In5GaAl2N4Sb4 (Pm)

In5GaAl2N4Sb4 was derived from Ga3AlN2P2 (R3m; itself made from GaP by substitution) by replacing 83.3% of the Ga by In in an ordered pattern, then replacing P by Sb.

Method
We optimised the atoms and lattice with plane-wave r2SCAN in VASP, keeping the symmetry. For comparison we relaxed it with PBEsol (VASP) and the machine-learned potential PET-MAD-S 1.6.

Computing times, on virtual CPUs of a shared Intel Xeon server
Method | k-points | One run
r2SCAN (VASP) | 9×5×3 | 3.8 min on 16 CPUs
PBEsol (VASP) | 9×5×3 | 3.6 min on 8 CPUs
TASK (VASP) | 9×5×3 | 27 min on 8 CPUs
HSE06 (VASP) | 5×3×2 | 39 min on 16 CPUs
PET-MAD-S 1.6 | n/a | under 1 s on 1 CPU
One run is the wall time to compute the 16-atom cell from scratch, at fixed geometry with those k-points, plus any analysis of its bands, orbitals and charges, which differs between methods.

The density of states is a broadened average over interpolated bands, and can be 20% or more from the value at the Fermi level itself.

Properties
Method | Formation energy (eV/atom) | Volume per atom (Å³) | Bulk modulus (GPa) | Density of states within 0.4 eV of E_F (states/eV per atom)
r2SCAN | 0.013 | 22.32 | n/a | 0.21
PBEsol | 0.097 | 21.97 | n/a | 0.27
PET-MAD-S 1.6 | 0.006 | 22.20 | 67 | n/a

It has no band gap in r2SCAN.

Stability
At 0 K, PET-MAD-S 1.6 finds no imaginary vibration in a supercell of 64 atoms.

Structure
The crystal is monoclinic (Pm). Its primitive cell in extended XYZ format, in Å:
16
Lattice="3.9114 0 0 0 -6.8471 -0.0125 0 2.2582 -13.333" pbc="T T T"
N 0 0.004 -2.566
N 1.956 -3.425 -2.413
N 1.956 1.121 -9.01
N 0 -2.306 -9.002
Al 1.956 1.127 -7.145
Al 0 -2.305 -7.146
Sb 0 -4.571 -5.895
Sb 1.956 -1.153 -5.914
Sb 0 -0.141 -12.459
Sb 1.956 -3.31 -12.392
In 0 -0.03 -0.433
In 0 -4.562 -3.033
In 1.956 -1.143 -3.076
In 0 -0.03 -9.567
In 1.956 -3.443 -9.542
Ga 1.956 -3.403 -0.485